Relaxed structures: Bi3SbSe2Te4

A uniaxial stress strained Bi3SbSe2Te4 along [1-100]. Positive strain is tensile. The atoms and the rest of the lattice relaxed, so that the only stress is the imposed one.

Bi3SbSe2Te4 (R3m), relaxed in rVV10:
{"group": "R3m", "cell": {"a": 4.385, "c": 60.167}, "sites": [["Bi", "3a", 0, 0, 0.2029], ["Bi", "3a", 0, 0, 0.7014], ["Bi", "3a", 0, 0, 0.7991], ["Sb", "3a", 0, 0, 0.2991], ["Se", "3a", 0, 0, 0.3935], ["Se", "3a", 0, 0, 0.895], ["Te", "3a", 0, 0, 0.0002], ["Te", "3a", 0, 0, 0.1029], ["Te", "3a", 0, 0, 0.5019], ["Te", "3a", 0, 0, 0.6041]]}

Bi3SbSe2Te4 (R3m), relaxed in HSE06+D3(BJ):
{"group": "R3m", "cell": {"a": 4.219, "c": 58.431}, "sites": [["Bi", "3a", 0, 0, 0.2009], ["Bi", "3a", 0, 0, 0.2987], ["Bi", "3a", 0, 0, 0.7971], ["Sb", "3a", 0, 0, 0.7007], ["Se", "3a", 0, 0, 0.1048], ["Se", "3a", 0, 0, 0.6064], ["Te", "3a", 0, 0, 0.3958], ["Te", "3a", 0, 0, 0.4982], ["Te", "3a", 0, 0, 0.8974], ["Te", "3a", 0, 0, 0]]}

Bi3SbSe2Te4 (R3m), -1.5% uniaxial strain along [1-100], relaxed in r2SCAN+D3(BJ):
{"group": "Cm", "cell": {"a": 7.309, "b": 4.303, "c": 20.571, "beta": 97.39}, "sites": [["Bi", "2a", 0.1999, 0.5, 0.1012], ["Bi", "2a", 0.2016, 0, 0.6063], ["Bi", "2a", 0.3002, 0.5, 0.4004], ["Sb", "2a", 0.3003, 0, 0.9008], ["Se", "2a", 0.392, 0, 0.1748], ["Se", "2a", 0.3936, 0.5, 0.6798], ["Te", "2a", 0.0001, 0, 0.9997], ["Te", "2a", 0.002, 0.5, 0.5052], ["Te", "2a", 0.1046, 0, 0.3138], ["Te", "2a", 0.1058, 0.5, 0.8179]]}

Bi3SbSe2Te4 (R3m), -1.5% uniaxial strain along [1-100], relaxed in rVV10:
{"group": "Cm", "cell": {"a": 7.481, "b": 4.403, "c": 20.355, "beta": 97.59}, "sites": [["Bi", "2a", 0.201, 0, 0.6027], ["Bi", "2a", 0.2975, 0.5, 0.3914], ["Bi", "2a", 0.299, 0, 0.896], ["Sb", "2a", 0.2008, 0.5, 0.1025], ["Se", "2a", 0.1049, 0, 0.3151], ["Se", "2a", 0.1063, 0.5, 0.8197], ["Te", "2a", 0.3959, 0, 0.1874], ["Te", "2a", 0.3971, 0.5, 0.6912], ["Te", "2a", 0.498, 0, 0.4945], ["Te", "2a", 0.4996, 0.5, 0.9994]]}

Bi3SbSe2Te4 (R3m), -1.5% uniaxial strain along [1-100], relaxed in HSE06+D3(BJ):
{"group": "Cm", "cell": {"a": 7.197, "b": 4.237, "c": 19.76, "beta": 97.57}, "sites": [["Bi", "2a", 0.2007, 0.5, 0.1036], ["Bi", "2a", 0.2025, 0, 0.6087], ["Bi", "2a", 0.2992, 0.5, 0.3973], ["Sb", "2a", 0.2994, 0, 0.8981], ["Se", "2a", 0.3938, 0, 0.1809], ["Se", "2a", 0.3954, 0.5, 0.6857], ["Te", "2a", 0.0001, 0, 0], ["Te", "2a", 0.002, 0.5, 0.5054], ["Te", "2a", 0.1026, 0, 0.3077], ["Te", "2a", 0.1042, 0.5, 0.8127]]}

Bi3SbSe2Te4 (R3m), -0.75% uniaxial strain along [1-100], relaxed in r2SCAN+D3(BJ):
{"group": "Cm", "cell": {"a": 7.364, "b": 4.293, "c": 20.499, "beta": 97.16}, "sites": [["Bi", "2a", 0.1999, 0.5, 0.1013], ["Bi", "2a", 0.2022, 0, 0.6065], ["Bi", "2a", 0.3003, 0.5, 0.4003], ["Sb", "2a", 0.3, 0, 0.9007], ["Se", "2a", 0.3916, 0, 0.1749], ["Se", "2a", 0.3937, 0.5, 0.6799], ["Te", "2a", 0.0021, 0.5, 0.5053], ["Te", "2a", 0.1048, 0, 0.3138], ["Te", "2a", 0.1057, 0.5, 0.8177], ["Te", "2a", 0.4998, 0.5, 0.9997]]}

Bi3SbSe2Te4 (R3m), -0.75% uniaxial strain along [1-100], relaxed in rVV10:
{"group": "Cm", "cell": {"a": 7.538, "b": 4.394, "c": 20.286, "beta": 97.39}, "sites": [["Bi", "2a", 0.2012, 0.5, 0.104], ["Bi", "2a", 0.2027, 0, 0.6087], ["Bi", "2a", 0.299, 0.5, 0.3973], ["Sb", "2a", 0.2992, 0, 0.8974], ["Se", "2a", 0.3936, 0, 0.1803], ["Se", "2a", 0.395, 0.5, 0.6849], ["Te", "2a", 0.0003, 0, 0.0006], ["Te", "2a", 0.0019, 0.5, 0.5056], ["Te", "2a", 0.1029, 0, 0.3087], ["Te", "2a", 0.1041, 0.5, 0.8125]]}

Bi3SbSe2Te4 (R3m), -0.75% uniaxial strain along [1-100], relaxed in HSE06+D3(BJ):
{"group": "Cm", "cell": {"a": 7.251, "b": 4.227, "c": 19.697, "beta": 97.34}, "sites": [["Bi", "2a", 0.201, 0.5, 0.1037], ["Bi", "2a", 0.2027, 0, 0.6087], ["Bi", "2a", 0.2991, 0.5, 0.3972], ["Sb", "2a", 0.2994, 0, 0.898], ["Se", "2a", 0.3937, 0, 0.1808], ["Se", "2a", 0.3953, 0.5, 0.6857], ["Te", "2a", 0.0001, 0, 0], ["Te", "2a", 0.0019, 0.5, 0.5054], ["Te", "2a", 0.1026, 0, 0.3077], ["Te", "2a", 0.1043, 0.5, 0.8126]]}

Bi3SbSe2Te4 (R3m), +0.75% uniaxial strain along [1-100], relaxed in r2SCAN+D3(BJ):
{"group": "Cm", "cell": {"a": 7.475, "b": 4.276, "c": 20.35, "beta": 96.76}, "sites": [["Bi", "2a", 0.2013, 0.5, 0.1015], ["Bi", "2a", 0.2021, 0, 0.6067], ["Bi", "2a", 0.2997, 0.5, 0.4001], ["Sb", "2a", 0.3007, 0, 0.9005], ["Se", "2a", 0.3917, 0, 0.175], ["Se", "2a", 0.3928, 0.5, 0.6801], ["Te", "2a", 0.0001, 0, 0.9998], ["Te", "2a", 0.0013, 0.5, 0.5053], ["Te", "2a", 0.1042, 0, 0.3135], ["Te", "2a", 0.1062, 0.5, 0.8175]]}

Bi3SbSe2Te4 (R3m), +0.75% uniaxial strain along [1-100], relaxed in rVV10:
{"group": "Cm", "cell": {"a": 7.651, "b": 4.377, "c": 20.143, "beta": 97.02}, "sites": [["Bi", "2a", 0.2017, 0.5, 0.1042], ["Bi", "2a", 0.2032, 0, 0.6089], ["Bi", "2a", 0.2991, 0.5, 0.3971], ["Sb", "2a", 0.2992, 0, 0.8972], ["Se", "2a", 0.3934, 0, 0.1804], ["Se", "2a", 0.3949, 0.5, 0.685], ["Te", "2a", 0.0001, 0, 0.0007], ["Te", "2a", 0.0017, 0.5, 0.5056], ["Te", "2a", 0.1028, 0, 0.3085], ["Te", "2a", 0.1041, 0.5, 0.8123]]}

Bi3SbSe2Te4 (R3m), +0.75% uniaxial strain along [1-100], relaxed in HSE06+D3(BJ):
{"group": "Cm", "cell": {"a": 7.361, "b": 4.21, "c": 19.562, "beta": 96.94}, "sites": [["Bi", "2a", 0.2014, 0.5, 0.1038], ["Bi", "2a", 0.2034, 0, 0.6089], ["Bi", "2a", 0.2991, 0.5, 0.3971], ["Sb", "2a", 0.2991, 0, 0.8979], ["Se", "2a", 0.3935, 0, 0.1808], ["Se", "2a", 0.3954, 0.5, 0.6857], ["Te", "2a", 0.0018, 0.5, 0.5055], ["Te", "2a", 0.1025, 0, 0.3077], ["Te", "2a", 0.104, 0.5, 0.8125], ["Te", "2a", 0.4998, 0.5, 0.0001]]}

Bi3SbSe2Te4 (R3m), +1.5% uniaxial strain along [1-100], relaxed in r2SCAN+D3(BJ):
{"group": "Cm", "cell": {"a": 7.531, "b": 4.269, "c": 20.277, "beta": 96.6}, "sites": [["Bi", "2a", 0.2013, 0.5, 0.1016], ["Bi", "2a", 0.203, 0, 0.6069], ["Bi", "2a", 0.3, 0.5, 0.4001], ["Sb", "2a", 0.3001, 0, 0.9003], ["Se", "2a", 0.3914, 0, 0.1749], ["Se", "2a", 0.3931, 0.5, 0.6802], ["Te", "2a", 0.0014, 0.5, 0.5054], ["Te", "2a", 0.1043, 0, 0.3135], ["Te", "2a", 0.1058, 0.5, 0.8173], ["Te", "2a", 0.4996, 0.5, 0.9998]]}

Bi3SbSe2Te4 (R3m), +1.5% uniaxial strain along [1-100], relaxed in rVV10:
{"group": "Cm", "cell": {"a": 7.708, "b": 4.369, "c": 20.07, "beta": 96.85}, "sites": [["Bi", "2a", 0.202, 0.5, 0.1043], ["Bi", "2a", 0.2034, 0, 0.609], ["Bi", "2a", 0.2991, 0.5, 0.397], ["Sb", "2a", 0.2992, 0, 0.8972], ["Se", "2a", 0.3933, 0, 0.1805], ["Se", "2a", 0.3948, 0.5, 0.685], ["Te", "2a", 0.0015, 0.5, 0.5057], ["Te", "2a", 0.1026, 0, 0.3084], ["Te", "2a", 0.1041, 0.5, 0.8122], ["Te", "2a", 0.4999, 0.5, 0.0008]]}

Bi3SbSe2Te4 (R3m), +1.5% uniaxial strain along [1-100], relaxed in HSE06+D3(BJ):
{"group": "Cm", "cell": {"a": 7.415, "b": 4.203, "c": 19.496, "beta": 96.75}, "sites": [["Bi", "2a", 0.2019, 0.5, 0.1039], ["Bi", "2a", 0.2036, 0, 0.609], ["Bi", "2a", 0.2989, 0.5, 0.3971], ["Sb", "2a", 0.2991, 0, 0.8978], ["Se", "2a", 0.3936, 0, 0.1808], ["Se", "2a", 0.3952, 0.5, 0.6857], ["Te", "2a", 0.0016, 0.5, 0.5055], ["Te", "2a", 0.1022, 0, 0.3076], ["Te", "2a", 0.104, 0.5, 0.8125], ["Te", "2a", 0.4998, 0.5, 0.0001]]}

Bi3SbSe2Te4 (R3m), +1.5% uniaxial strain along [1-100], other dimensions held, relaxed in r2SCAN+D3(BJ):
{"group": "Cm", "cell": {"a": 7.532, "b": 4.284, "c": 20.429, "beta": 97.06}, "sites": [["Bi", "2a", 0.2013, 0, 0.5993], ["Bi", "2a", 0.2957, 0.5, 0.3937], ["Bi", "2a", 0.2977, 0, 0.8989], ["Sb", "2a", 0.2016, 0.5, 0.0991], ["Se", "2a", 0.1044, 0, 0.321], ["Se", "2a", 0.1061, 0.5, 0.8262], ["Te", "2a", 0.0001, 0, 0.0003], ["Te", "2a", 0.3967, 0, 0.1816], ["Te", "2a", 0.398, 0.5, 0.6853], ["Te", "2a", 0.4983, 0, 0.4947]]}

Bi3SbSe2Te4 (R3m), +1.5% uniaxial strain along [1-100], other dimensions held, relaxed in rVV10:
{"group": "Cm", "cell": {"a": 7.709, "b": 4.385, "c": 20.219, "beta": 97.3}, "sites": [["Bi", "2a", 0.2018, 0, 0.6026], ["Bi", "2a", 0.2956, 0.5, 0.3914], ["Bi", "2a", 0.2974, 0, 0.896], ["Sb", "2a", 0.2022, 0.5, 0.1025], ["Se", "2a", 0.1032, 0, 0.3159], ["Se", "2a", 0.1048, 0.5, 0.8204], ["Te", "2a", 0.3979, 0, 0.1869], ["Te", "2a", 0.3992, 0.5, 0.6906], ["Te", "2a", 0.4982, 0, 0.4944], ["Te", "2a", 0.4998, 0.5, 0.9993]]}

Bi3SbSe2Te4 (R3m), +1.5% uniaxial strain along [1-100], other dimensions held, relaxed in HSE06+D3(BJ):
{"group": "Cm", "cell": {"a": 7.416, "b": 4.218, "c": 19.636, "beta": 97.23}, "sites": [["Bi", "2a", 0.2021, 0, 0.6025], ["Bi", "2a", 0.2954, 0.5, 0.3914], ["Bi", "2a", 0.2972, 0, 0.8964], ["Sb", "2a", 0.2022, 0.5, 0.1017], ["Se", "2a", 0.1028, 0, 0.3153], ["Se", "2a", 0.1044, 0.5, 0.8201], ["Te", "2a", 0.398, 0, 0.1866], ["Te", "2a", 0.3997, 0.5, 0.6914], ["Te", "2a", 0.4983, 0, 0.4946], ["Te", "2a", 0.4999, 0.5, 0]]}
